Computed properties of PInO3 (Cmc21)

PInO3 was built from BiInO3 (Pna21) by replacing Bi by Sb, then replacing Sb by P.

How was it computed?
We optimised the atoms and lattice with plane-wave r2SCAN in our DFT code, keeping the symmetry. We then ran the hybrid HSE06 (our DFT code) on the result. For comparison we relaxed it with PBEsol (our DFT code).

Computing times, on virtual CPUs of a shared AMD EPYC server
Method | k-points | One run
r2SCAN (our DFT code) | 4×4×3 | 79 s on 1 CPU
PBEsol (our DFT code) | 4×4×3 | 50 s on 1 CPU
r2SCAN+D3(BJ)-ATM (our DFT code) | 4×4×3 | 36 s on 1 CPU
RS-DDH (VASP) | 2×2×2 | not given
HSE06 (our DFT code) | 3×3×3 | 71 s on 2 CPUs
One run is the wall time to compute the 20-atom cell from scratch, at fixed geometry with those k-points, plus any analysis of its bands, orbitals and charges, which differs between methods. One run of RS-DDH (VASP) leaves out the run for its permittivity. Semilocal runs correct the energies, forces and stresses of HSE06 (our DFT code) for a coarse k-mesh, and a single run's time leaves them out.

An atom moved by 2.0 Å as the cell relaxed, so its bonds may not be those that it was built with. The cell's proportions changed by 60% as it relaxed. The formation energy's elemental references include orthorhombic P. The HSE06 k-mesh is coarse, which can put its gap about 0.05 eV off.

Where are the atoms?
data_PInO3
_symmetry_space_group_name_H-M 'Cmc21'
_symmetry_Int_Tables_number 36
_cell_length_a 5.345
_cell_length_b 7.407
_cell_length_c 6.775
_cell_angle_alpha 90
_cell_angle_beta 90
_cell_angle_gamma 90
loop_
_atom_site_label
_atom_site_fract_x
_atom_site_fract_y
_atom_site_fract_z
O1 0.2632 0.4462 0.4783
O2 0 0.7245 0.2789
In1 0 0.4418 0.2213
P1 0 0.177 0.9785

In has 5 O at 2.13 to 2.32 and 1 P at 2.56 Å.

What is known of its stability?
At 0 K, r2SCAN finds no imaginary vibration at the zone centre.

What does the calculation predict?
Band gap (eV): r2SCAN gives 3.27, HSE06 gives 4.05, PBEsol gives 2.68
Formation energy (eV/atom): r2SCAN gives −1.937, PBEsol gives −1.793
Volume per atom (Å³): r2SCAN gives 13.41, PBEsol gives 13.45
Mean static permittivity: r2SCAN gives 10.7, PBEsol gives 11.9
Bulk modulus (GPa): PBEsol gives 73
Harmonic-mean electron mass (m_e): r2SCAN gives 0.492, HSE06 gives 0.482, PBEsol gives 0.471